Crystal record: BiSbTe2I2 (Pm)

This crystal was built from BiTeI (P3m1) by replacing 50% of the Bi by Sb in an ordered pattern.

How was it computed?
We optimised the atoms and lattice with plane-wave HSE06+D3 in VASP, keeping the symmetry. For comparison we relaxed it with r2SCAN+D3(BJ) (our DFT code) and the machine-learned potential MACE-MPA-0+D3(BJ).

Computing times, on virtual CPUs of a shared AMD EPYC server
Method | k-points | One run
HSE06+D3 (VASP) | 2×3×2 | not given
r2SCAN+D3(BJ) (our DFT code) | 4×6×4 | 69 s on 1 CPU
GLLB-SC (GPAW) | 4×6×4 | not given
RS-DDH (VASP) | 2×3×2 | not given
MACE-MPA-0+D3(BJ) | n/a | under 1 s on 1 CPU
One run is the wall time to compute the 6-atom cell from scratch, at fixed geometry with those k-points, plus any analysis of its bands, orbitals and charges, which differs between methods. One run of RS-DDH (VASP) leaves out the run for its permittivity. Semilocal runs correct the energies, forces and stresses of HSE06+D3 (VASP) for a coarse k-mesh, and a single run's time leaves them out.

Spin-orbit coupling is left out of the properties listed below, though the crystal holds Bi, I, Sb and Te. The formation energy's elemental references include the I2 molecule. HSE06+D3 (VASP): In tests on layered crystals, this functional mostly had a layer's own lattice within 1%, but put the layers 2 to 3% too far apart. The HSE06+D3 k-mesh is coarse, which can put its gap about 0.1 eV off.

What does the calculation predict?
Property | Method and value
Band gap (eV) | HSE06+D3 gives 1.49, r2SCAN+D3(BJ) gives 1.24
Formation energy (eV/atom) | r2SCAN+D3(BJ) gives −0.459, MACE-MPA-0+D3(BJ) gives −0.471
Volume per atom (Å³) | HSE06+D3 gives 37.61, r2SCAN+D3(BJ) gives 37.55, MACE-MPA-0+D3(BJ) gives 36.04
Bulk modulus (GPa) | MACE-MPA-0+D3(BJ) gives 28

In HSE06+D3 the gap is nearly direct; the conduction edge is mainly Sb p and Bi p. rVV10 in our DFT code disagrees on the band gap, giving 0.84 eV.

What is known of its stability?
At 0 K, HSE06+D3 finds no imaginary vibration at the zone centre.

Where are the atoms?
data_BiSbTe2I2
_symmetry_space_group_name_H-M 'Pm'
_symmetry_Int_Tables_number 6
_cell_length_a 7.013
_cell_length_b 4.308
_cell_length_c 7.47
_cell_angle_alpha 90
_cell_angle_beta 90.03
_cell_angle_gamma 90
loop_
_atom_site_label
_atom_site_fract_x
_atom_site_fract_y
_atom_site_fract_z
Te1 0.2375 0.5 0.1594
Te2 0.2385 0 0.6739
I1 0.7022 0 0.3329
I2 0.7105 0.5 0.8344
Sb1 0.0072 0 0.9975
Bi1 0.9935 0.5 0.502